Relaxed structures: Ga3AlN4

One point defect at a time was put into Ga3AlN4: N vacancy (site 2 of 4); Al interstitial. The perfect cell has 32 atoms. Its lattice was held, and the atoms relaxed.

A neutral N vacancy (site 2 of 4) in Ga3AlN4 (P3m1), 32-atom cell, spin-polarized, relaxed in PBEsol (Quantum ESPRESSO):
{"group": "P3m1", "cell": {"a": 6.331, "c": 10.287}, "sites": [["Al", "1a", 0, 0, 0.5015], ["Al", "3d", 0.0002, 0.5001, 0.5024], ["Ga", "1a", 0, 0, 0.9929], ["Ga", "1c", "2/3", "1/3", 0.2539], ["Ga", "1c", "2/3", "1/3", 0.747], ["Ga", "3d", 0.1611, 0.3222, 0.7509], ["Ga", "3d", 0.1663, 0.3326, 0.2527], ["Ga", "3d", 0.5006, 0.0012, 0.9996], ["N", "1a", 0, 0, 0.3168], ["N", "1c", "2/3", "1/3", 0.0639], ["N", "1c", "2/3", "1/3", 0.5566], ["N", "3d", 0.0007, 0.5003, 0.317], ["N", "3d", 0.1659, 0.3318, 0.0612], ["N", "3d", 0.1661, 0.3322, 0.5582], ["N", "3d", 0.5002, 0.0004, 0.8102]]}

A neutral Al interstitial in Ga3AlN4 (P3m1), 32-atom cell, spin-polarized, relaxed in PBEsol (Quantum ESPRESSO):
33
Lattice="3.1654 -5.4826 0 -6.3308 0 0 0 0 -10.287" pbc="T T T"
Ga -3.165 -3.699 -10.273
Al 0 -1.825 -8.688
N -4.644 -0.918 -8.578
N -1.687 -0.918 -8.578
N 0 -3.659 -8.421
N -3.165 -3.646 -8.353
Ga -1.559 -4.583 -7.758
Ga 1.559 -4.583 -7.758
Ga -3.165 -1.822 -7.748
Ga 0 -0.719 -6.692
N -1.544 -4.63 -5.691
N 1.544 -4.63 -5.691
N -3.165 -1.877 -5.738
Al -3.165 -3.704 -5.202
N 0 -1.857 -5.196
Al 0 -3.7 -5.067
Al -4.63 -0.971 -4.956
Al -1.701 -0.971 -4.956
N -3.165 -3.716 -3.327
N 0 -3.709 -3.174
N -4.714 -0.941 -3.111
N -1.617 -0.941 -3.111
Ga -1.597 -4.577 -2.619
Ga 1.597 -4.577 -2.619
Ga -3.165 -1.938 -2.616
Ga 0 -1.871 -2.621
N -1.615 -4.573 -0.707
N 1.615 -4.573 -0.707
N -3.165 -1.95 -0.743
N 0 -1.863 -0.507
Ga -4.639 -0.909 -0.198
Ga -1.691 -0.909 -0.198
Ga 0 -3.789 -0.103
